Relaxed structures: Mg2Ni3Si

One point defect at a time was put into Mg2Ni3Si: Mg vacancy; Mg-on-Ni antisite; Si-on-Ni antisite. The perfect cell has 24 atoms. Its lattice was held, and the atoms relaxed.

A neutral Mg vacancy in Mg2Ni3Si (R-3m), 24-atom cell, relaxed in r2SCAN (our DFT code):
{"group": "R3m", "cell": {"a": 9.895, "c": 10.978}, "sites": [["Mg", "3a", 0, 0, 0.4161], ["Mg", "9b", 0.0139, 0.507, 0.3694], ["Mg", "9b", 0.1679, 0.3359, 0.9573], ["Ni", "9b", 0.0819, 0.1638, 0.1672], ["Ni", "9b", 0.1654, 0.0827, 0.8346], ["Ni", "18c", 0.0764, 0.4088, 0.1632], ["Si", "3a", 0, 0, 0.9999], ["Si", "9b", 0.1674, 0.3348, 0.3313]]}

A neutral Mg vacancy in Mg2Ni3Si (R-3m), 24-atom cell, relaxed in PBEsol (our DFT code):
{"group": "R3m", "cell": {"a": 9.88, "c": 10.96}, "sites": [["Mg", "3a", 0, 0, 0.4179], ["Mg", "9b", 0.014, 0.507, 0.3694], ["Mg", "9b", 0.1681, 0.3362, 0.9573], ["Ni", "9b", 0.082, 0.1639, 0.1674], ["Ni", "9b", 0.1652, 0.0826, 0.8343], ["Ni", "18c", 0.0763, 0.4089, 0.1631], ["Si", "3a", 0, 0, 0.0001], ["Si", "9b", 0.1679, 0.3358, 0.331]]}

A neutral Mg-on-Ni antisite in Mg2Ni3Si (R-3m), 24-atom cell, relaxed in r2SCAN (our DFT code):
{"group": "C2/m", "cell": {"a": 9.284, "b": 9.895, "c": 6.784, "beta": 95.33}, "sites": [["Mg", "2b", 0, 0.5, 0], ["Mg", "4i", 0.1186, 0, 0.376], ["Mg", "4i", 0.129, 0.5, 0.3914], ["Mg", "8j", 0.1272, 0.2441, 0.1285], ["Ni", "2a", 0, 0, 0], ["Ni", "4f", 0.25, 0.25, 0.5], ["Ni", "8j", 0.1261, 0.3744, 0.7511], ["Ni", "8j", 0.1279, 0.1252, 0.7489], ["Si", "4h", 0, 0.2498, 0.5], ["Si", "4i", 0.2355, 0, 0.0107]]}

A neutral Mg-on-Ni antisite in Mg2Ni3Si (R-3m), 24-atom cell, relaxed in PBEsol (our DFT code):
{"group": "C2/m", "cell": {"a": 9.27, "b": 9.88, "c": 6.774, "beta": 95.34}, "sites": [["Mg", "2b", 0, 0.5, 0], ["Mg", "4i", 0.1188, 0, 0.3761], ["Mg", "4i", 0.1291, 0.5, 0.391], ["Mg", "8j", 0.1272, 0.2441, 0.1283], ["Ni", "2a", 0, 0, 0], ["Ni", "4f", 0.25, 0.25, 0.5], ["Ni", "8j", 0.1263, 0.3745, 0.7508], ["Ni", "8j", 0.1277, 0.1253, 0.749], ["Si", "4h", 0, 0.2499, 0.5], ["Si", "4i", 0.2357, 0, 0.0103]]}

A neutral Mg-on-Ni antisite in Mg2Ni3Si (R-3m), 24-atom cell, relaxed in LDA (CP2K):
{"group": "C2/m", "cell": {"a": 9.184, "b": 9.784, "c": 6.709, "beta": 95.3}, "sites": [["Mg", "2b", 0, 0.5, 0], ["Mg", "4i", 0.1186, 0, 0.3769], ["Mg", "4i", 0.1289, 0.5, 0.3902], ["Mg", "8j", 0.1275, 0.2444, 0.128], ["Ni", "2a", 0, 0, 0], ["Ni", "4f", 0.25, 0.25, 0.5], ["Ni", "8j", 0.1274, 0.3747, 0.7495], ["Ni", "8j", 0.1276, 0.1254, 0.7489], ["Si", "4h", 0, 0.2502, 0.5], ["Si", "4i", 0.2355, 0, 0.0104]]}

A neutral Si-on-Ni antisite in Mg2Ni3Si (R-3m), 24-atom cell, relaxed in r2SCAN (our DFT code):
{"group": "C2/m", "cell": {"a": 9.284, "b": 9.895, "c": 6.784, "beta": 95.33}, "sites": [["Mg", "4i", 0.122, 0, 0.3745], ["Mg", "4i", 0.13, 0.5, 0.3843], ["Mg", "8j", 0.1289, 0.2454, 0.1279], ["Ni", "2a", 0, 0, 0], ["Ni", "4f", 0.25, 0.25, 0.5], ["Ni", "8j", 0.1159, 0.3752, 0.7638], ["Ni", "8j", 0.1233, 0.1257, 0.7476], ["Si", "2b", 0, 0.5, 0], ["Si", "4h", 0, 0.2519, 0.5], ["Si", "4i", 0.2386, 0, 0.9995]]}

A neutral Si-on-Ni antisite in Mg2Ni3Si (R-3m), 24-atom cell, relaxed in PBEsol (our DFT code):
{"group": "C2/m", "cell": {"a": 9.27, "b": 9.88, "c": 6.774, "beta": 95.34}, "sites": [["Mg", "4i", 0.122, 0, 0.3745], ["Mg", "4i", 0.1302, 0.5, 0.3845], ["Mg", "8j", 0.1288, 0.2454, 0.1279], ["Ni", "2a", 0, 0, 0], ["Ni", "4f", 0.25, 0.25, 0.5], ["Ni", "8j", 0.116, 0.3751, 0.7635], ["Ni", "8j", 0.1233, 0.1257, 0.7476], ["Si", "2b", 0, 0.5, 0], ["Si", "4h", 0, 0.2518, 0.5], ["Si", "4i", 0.2387, 0, 0.9996]]}

A neutral Si-on-Ni antisite in Mg2Ni3Si (R-3m), 24-atom cell, relaxed in LDA (CP2K):
{"group": "C2/m", "cell": {"a": 9.184, "b": 9.784, "c": 6.709, "beta": 95.3}, "sites": [["Mg", "4i", 0.122, 0, 0.3738], ["Mg", "4i", 0.1306, 0.5, 0.3853], ["Mg", "8j", 0.1281, 0.2448, 0.1279], ["Ni", "2a", 0, 0, 0], ["Ni", "4f", 0.25, 0.25, 0.5], ["Ni", "8j", 0.1165, 0.3753, 0.7629], ["Ni", "8j", 0.1237, 0.1261, 0.7476], ["Si", "2b", 0, 0.5, 0], ["Si", "4h", 0, 0.2519, 0.5], ["Si", "4i", 0.239, 0, 0.9989]]}
